HfTiFe3Sb2 (Cm)

This crystal was built from Ti2Fe3As2 (R3m) by making a 1 + 1 superlattice of Ti and Hf (0001) planes (on the ordered crystal's own axes), then replacing As by Sb, then rearranging the Hf and Ti atoms into a pattern of space group Cm.

Method
HSE06: hybrid DFT (VASP), gave the structure
r2SCAN: meta-GGA DFT (VASP), relaxed for itself

Computing times, on virtual CPUs of a shared Intel Xeon server
Method | k-points | One run
HSE06 (VASP) | 2×2×2 | 17 min on 16 CPUs
r2SCAN (VASP) | 4×4×3 | 3.6 min on 8 CPUs
LC-ωPBE (VASP) | 2×2×2 | 12 min on 16 CPUs
One run is the wall time to compute the 21-atom cell from scratch, at fixed geometry with those k-points, plus any analysis of its bands, orbitals and charges, which differs between methods. Semilocal runs correct the energies, forces and stresses of HSE06 (VASP) for a coarse k-mesh, and a single run's time leaves them out.

The properties listed below are for a state with no moment on Fe. Spin-orbit coupling is left out of the properties listed below, though the crystal holds Sb. The HSE06 k-mesh is coarse, which can put its gap about 0.05 eV off.

Structure
data_HfTiFe3Sb2
_symmetry_space_group_name_H-M 'Cm'
_symmetry_Int_Tables_number 8
_cell_length_a 7.298
_cell_length_b 12.636
_cell_length_c 7.285
_cell_angle_alpha 90
_cell_angle_beta 109.43
_cell_angle_gamma 90
loop_
_atom_site_label
_atom_site_fract_x
_atom_site_fract_y
_atom_site_fract_z
Hf1 0.1646 0.1656 0.9966
Ti1 0.6644 0 0.9891
Ti2 0.1575 0.3324 0.4762
Hf2 0.1591 0 0.4706
Fe1 0.7858 0 0.3702
Fe2 0.2945 0.17 0.3748
Fe3 0.2798 0.3353 0.8453
Fe4 0.2877 0 0.8504
Fe5 0.0353 0.1683 0.6105
Fe6 0.5413 0 0.6137
Sb1 0.9144 0 0.7455
Sb2 0.4166 0.1666 0.7487
Sb3 0.4029 0.3345 0.226
Sb4 0.4193 0 0.2277

Properties
Property | Method and value
Band gap (eV) | HSE06 gives 1.80, r2SCAN gives 0.87
Formation energy (eV/atom) | HSE06 gives 0.011, r2SCAN gives −0.220
Volume per atom (Å³) | HSE06 gives 15.08, r2SCAN gives 15.41
Harmonic-mean hole mass (m_e) | r2SCAN gives 0.57

In HSE06 the gap is nearly direct in this ordered cell. LC-ωPBE typically makes a semiconductor's gap 4.5 eV too wide. The hybrid LC-ωPBE in the program VASP disagrees on the band gap, giving 5.95 eV. PBEsol in the program VASP disagrees on the formation energy, giving −0.452 eV/atom.

Stability
In HSE06 another ordering, of space group Cm, lies 12 meV/atom lower.